Relaxed structures: Zr3WTiC5

One point defect at a time was put into Zr3WTiC5: C vacancy (site 5 of 5); W-on-Zr antisite (site 2 of 3). The perfect cell has 30 atoms. Its lattice was held, and the atoms relaxed.

Zr3WTiC5 (R3m), relaxed in PBE:
{"group": "R3m", "cell": {"a": 3.225, "c": 39.546}, "sites": [["C", "3a", 0, 0, 0.0033], ["C", "3a", 0, 0, 0.1961], ["C", "3a", 0, 0, 0.3985], ["C", "3a", 0, 0, 0.5997], ["C", "3a", 0, 0, 0.8022], ["Ti", "3a", 0, 0, 0.7007], ["W", "3a", 0, 0, 0.4991], ["Zr", "3a", 0, 0, 0.0996], ["Zr", "3a", 0, 0, 0.3019], ["Zr", "3a", 0, 0, 0.8987]]}

A neutral C vacancy (site 5 of 5) in Zr3WTiC5 (R3m), 30-atom cell, relaxed in r2SCAN (doubtful: the cells may differ in a second way, such as a distortion that only some of them made, so their differences needn't come from the stated change):
29
Lattice="0 5.5823 0 4.8344 2.7912 0 -1.6115 -0.9304 -13.1736" pbc="T T T"
C 0 1.865 -13.032
C 3.219 1.859 -13.04
C 1.615 4.65 -13.032
Ti 1.608 2.793 -11.862
Ti 3.223 5.578 -11.862
Ti 0.003 0.001 -11.815
C 1.617 0.934 -10.577
C 0 3.714 -10.577
C 3.217 3.725 -10.577
Zr 3.162 1.825 -9.301
Zr -0.001 1.931 -9.299
Zr 1.672 4.616 -9.299
C 1.612 2.791 -7.856
C 3.223 5.583 -7.856
W 1.833 1.059 -6.585
W 0.001 3.466 -6.585
W 3.002 3.85 -6.585
C 0 1.846 -5.43
C 3.236 1.868 -5.43
C 1.598 4.659 -5.43
Zr 0 0 -4.073
Zr 1.611 2.792 -3.92
Zr 3.224 5.582 -3.92
C 1.614 0.932 -2.642
C 0 3.718 -2.645
C 3.22 3.724 -2.645
Zr 0.001 1.856 -1.224
Zr 3.224 1.861 -1.224
Zr 1.608 4.656 -1.224

A neutral C vacancy (site 5 of 5) in Zr3WTiC5 (R3m), 30-atom cell, relaxed in PBE (doubtful: the cells may differ in a second way, such as a distortion that only some of them made, so their differences needn't come from the stated change):
29
Lattice="0 5.5865 0 4.838 2.7932 0 -1.6127 -0.9311 -13.1821" pbc="T T T"
C 0 1.866 -13.04
C 3.222 1.86 -13.047
C 1.616 4.653 -13.04
Ti 1.609 2.795 -11.871
Ti 3.225 5.583 -11.871
Ti 0.002 0.001 -11.823
C 1.618 0.934 -10.587
C 0 3.717 -10.587
C 3.219 3.728 -10.587
Zr 3.165 1.827 -9.308
Zr -0.001 1.932 -9.305
Zr 1.673 4.62 -9.305
C 1.613 2.793 -7.866
C 3.226 5.587 -7.866
W 1.826 1.054 -6.589
W 0.001 3.479 -6.589
W 3.013 3.848 -6.589
C 0 1.842 -5.429
C 3.243 1.872 -5.429
C 1.596 4.665 -5.429
Zr 0 0 -4.064
Zr 1.613 2.794 -3.927
Zr 3.226 5.586 -3.927
C 1.614 0.932 -2.64
C 0 3.722 -2.643
C 3.223 3.726 -2.643
Zr 0.001 1.858 -1.227
Zr 3.226 1.863 -1.227
Zr 1.609 4.659 -1.227

A neutral W-on-Zr antisite (site 2 of 3) in Zr3WTiC5 (R3m), 30-atom cell, relaxed in r2SCAN (doubtful: the cells may differ in a second way, such as a distortion that only some of them made, so their differences needn't come from the stated change):
30
Lattice="0 5.5823 0 4.8344 2.7912 0 -1.6115 -0.9304 -13.1736" pbc="T T T"
C -0.001 1.932 -13.113
C -1.551 4.615 -13.113
C 1.553 4.618 -13.096
Ti 1.608 2.801 -11.864
Ti 0.006 5.574 -11.864
Ti 3.214 5.577 -11.865
C 1.61 0.935 -10.619
C -0.004 3.719 -10.622
C 3.226 3.718 -10.619
Zr 0 1.862 -9.299
Zr 3.224 7.442 -9.299
Zr 1.611 4.652 -9.171
C -0.017 0.011 -7.821
C 1.612 2.771 -7.821
C 3.24 5.592 -7.822
W 1.616 1.077 -6.596
W -0.124 3.65 -6.597
W 3.352 3.652 -6.596
C 0 1.862 -5.374
C 1.613 4.653 -5.416
C 3.224 7.443 -5.374
Zr 0.001 0.002 -3.987
Zr 1.613 2.791 -3.987
Zr 3.225 5.583 -3.983
C 0.047 3.748 -2.58
C 3.178 3.748 -2.583
C 1.612 6.461 -2.583
Zr 0 1.858 -1.246
Zr 3.221 1.862 -1.246
W 1.601 4.646 -1.212

A neutral W-on-Zr antisite (site 2 of 3) in Zr3WTiC5 (R3m), 30-atom cell, relaxed in PBE (doubtful: the cells may differ in a second way, such as a distortion that only some of them made, so their differences needn't come from the stated change):
30
Lattice="0 5.5865 0 4.838 2.7932 0 -1.6127 -0.9311 -13.1821" pbc="T T T"
C 0 1.929 -13.116
C -1.555 4.622 -13.116
C 1.557 4.623 -13.105
Ti 1.611 2.798 -11.871
Ti 0.004 5.583 -11.871
Ti 3.219 5.583 -11.872
C 1.612 0.934 -10.627
C -0.002 3.723 -10.631
C 3.227 3.722 -10.627
Zr 0 1.864 -9.291
Zr 3.227 7.448 -9.291
Zr 1.612 4.655 -9.205
C -0.01 0.007 -7.825
C 1.614 2.781 -7.825
C 3.235 5.592 -7.825
W 1.614 1.036 -6.602
W -0.091 3.672 -6.601
W 3.317 3.672 -6.602
C 0 1.863 -5.382
C 1.614 4.656 -5.426
C 3.226 7.448 -5.382
Zr -0.005 0.004 -3.985
Zr 1.614 2.787 -3.985
Zr 3.232 5.59 -3.983
C 0.046 3.751 -2.581
C 3.181 3.75 -2.583
C 1.613 6.466 -2.583
Zr 0.001 1.861 -1.243
Zr 3.225 1.863 -1.243
W 1.607 4.652 -1.222
